Relaxed structures: Mg3IrAu2

In Mg3IrAu2, every Ir atom was replaced by Co, Ni, Ru or Hg. Each began in the structure of Mg3IrAu2, and the atoms and the lattice relaxed within its symmetry.

Mg3IrAu2 (P4/mmm), relaxed in r2SCAN (VASP):
{"group": "P4/mmm", "cell": {"a": 3.134, "c": 10.063}, "sites": [["Au", "2h", 0.5, 0.5, 0.1767], ["Ir", "1d", 0.5, 0.5, 0.5], ["Mg", "1a", 0, 0, 0], ["Mg", "2g", 0, 0, 0.3515]]}

Mg3IrAu2 (P4/mmm), relaxed in PBEsol (VASP):
{"group": "P4/mmm", "cell": {"a": 3.122, "c": 10.051}, "sites": [["Au", "2h", 0.5, 0.5, 0.1764], ["Ir", "1d", 0.5, 0.5, 0.5], ["Mg", "1a", 0, 0, 0], ["Mg", "2g", 0, 0, 0.3504]]}

Mg3IrAu2 (P4/mmm), relaxed in LDA (SIESTA):
{"group": "P4/mmm", "cell": {"a": 3.134, "c": 9.683}, "sites": [["Au", "2h", 0.5, 0.5, 0.1747], ["Ir", "1d", 0.5, 0.5, 0.5], ["Mg", "1a", 0, 0, 0], ["Mg", "2g", 0, 0, 0.348]]}

Mg3CoAu2 (P4/mmm), relaxed in PBEsol (VASP):
{"group": "P4/mmm", "cell": {"a": 3.103, "c": 9.909}, "sites": [["Au", "2h", 0.5, 0.5, 0.181], ["Co", "1d", 0.5, 0.5, 0.5], ["Mg", "1a", 0, 0, 0], ["Mg", "2g", 0, 0, 0.3552]]}

Mg3CoAu2 (P4/mmm), relaxed in LDA (SIESTA):
{"group": "P4/mmm", "cell": {"a": 3.092, "c": 9.665}, "sites": [["Au", "2h", 0.5, 0.5, 0.1801], ["Co", "1d", 0.5, 0.5, 0.5], ["Mg", "1a", 0, 0, 0], ["Mg", "2g", 0, 0, 0.3543]]}

Mg3NiAu2 (P4/mmm), relaxed in PBEsol (VASP):
{"group": "P4/mmm", "cell": {"a": 3.157, "c": 9.673}, "sites": [["Au", "2h", 0.5, 0.5, 0.1787], ["Mg", "1a", 0, 0, 0], ["Mg", "2g", 0, 0, 0.3504], ["Ni", "1d", 0.5, 0.5, 0.5]]}

Mg3NiAu2 (P4/mmm), relaxed in LDA (SIESTA):
{"group": "P4/mmm", "cell": {"a": 3.125, "c": 9.537}, "sites": [["Au", "2h", 0.5, 0.5, 0.1783], ["Mg", "1a", 0, 0, 0], ["Mg", "2g", 0, 0, 0.351], ["Ni", "1d", 0.5, 0.5, 0.5]]}

Mg3RuAu2 (P4/mmm), relaxed in PBEsol (VASP):
{"group": "P4/mmm", "cell": {"a": 3.302, "c": 8.974}, "sites": [["Au", "2h", 0.5, 0.5, 0.1713], ["Mg", "1a", 0, 0, 0], ["Mg", "2g", 0, 0, 0.3458], ["Ru", "1d", 0.5, 0.5, 0.5]]}

Mg3RuAu2 (P4/mmm), relaxed in LDA (SIESTA):
{"group": "P4/mmm", "cell": {"a": 3.261, "c": 8.971}, "sites": [["Au", "2h", 0.5, 0.5, 0.1706], ["Mg", "1a", 0, 0, 0], ["Mg", "2g", 0, 0, 0.3452], ["Ru", "1d", 0.5, 0.5, 0.5]]}

Mg3HgAu2 (P4/mmm), relaxed in r2SCAN (VASP):
{"group": "P4/mmm", "cell": {"a": 3.294, "c": 10.193}, "sites": [["Au", "2h", 0.5, 0.5, 0.1591], ["Hg", "1d", 0.5, 0.5, 0.5], ["Mg", "1a", 0, 0, 0], ["Mg", "2g", 0, 0, 0.3138]]}

Mg3HgAu2 (P4/mmm), relaxed in PBEsol (VASP):
{"group": "P4/mmm", "cell": {"a": 3.283, "c": 10.154}, "sites": [["Au", "2h", 0.5, 0.5, 0.1589], ["Hg", "1d", 0.5, 0.5, 0.5], ["Mg", "1a", 0, 0, 0], ["Mg", "2g", 0, 0, 0.3145]]}

Mg3HgAu2 (P4/mmm), relaxed in LDA (SIESTA):
{"group": "P4/mmm", "cell": {"a": 3.234, "c": 9.943}, "sites": [["Au", "2h", 0.5, 0.5, 0.1614], ["Hg", "1d", 0.5, 0.5, 0.5], ["Mg", "1a", 0, 0, 0], ["Mg", "2g", 0, 0, 0.3204]]}

Mg3HgAu2 (P4/mmm), held on the lattice of Mg3IrAu2, relaxed in r2SCAN (VASP):
{"group": "P4/mmm", "cell": {"a": 3.134, "c": 10.064}, "sites": [["Au", "2h", 0.5, 0.5, 0.1609], ["Hg", "1d", 0.5, 0.5, 0.5], ["Mg", "1a", 0, 0, 0], ["Mg", "2g", 0, 0, 0.3191]]}

Mg3HgAu2 (P4/mmm), held on the lattice of Mg3IrAu2, relaxed in PBEsol (VASP):
{"group": "P4/mmm", "cell": {"a": 3.122, "c": 10.051}, "sites": [["Au", "2h", 0.5, 0.5, 0.1608], ["Hg", "1d", 0.5, 0.5, 0.5], ["Mg", "1a", 0, 0, 0], ["Mg", "2g", 0, 0, 0.3195]]}

Mg3HgAu2 (P4/mmm), held on the lattice of Mg3IrAu2, relaxed in LDA (SIESTA):
{"group": "P4/mmm", "cell": {"a": 3.136, "c": 9.677}, "sites": [["Au", "2h", 0.5, 0.5, 0.1625], ["Hg", "1d", 0.5, 0.5, 0.5], ["Mg", "1a", 0, 0, 0], ["Mg", "2g", 0, 0, 0.3228]]}
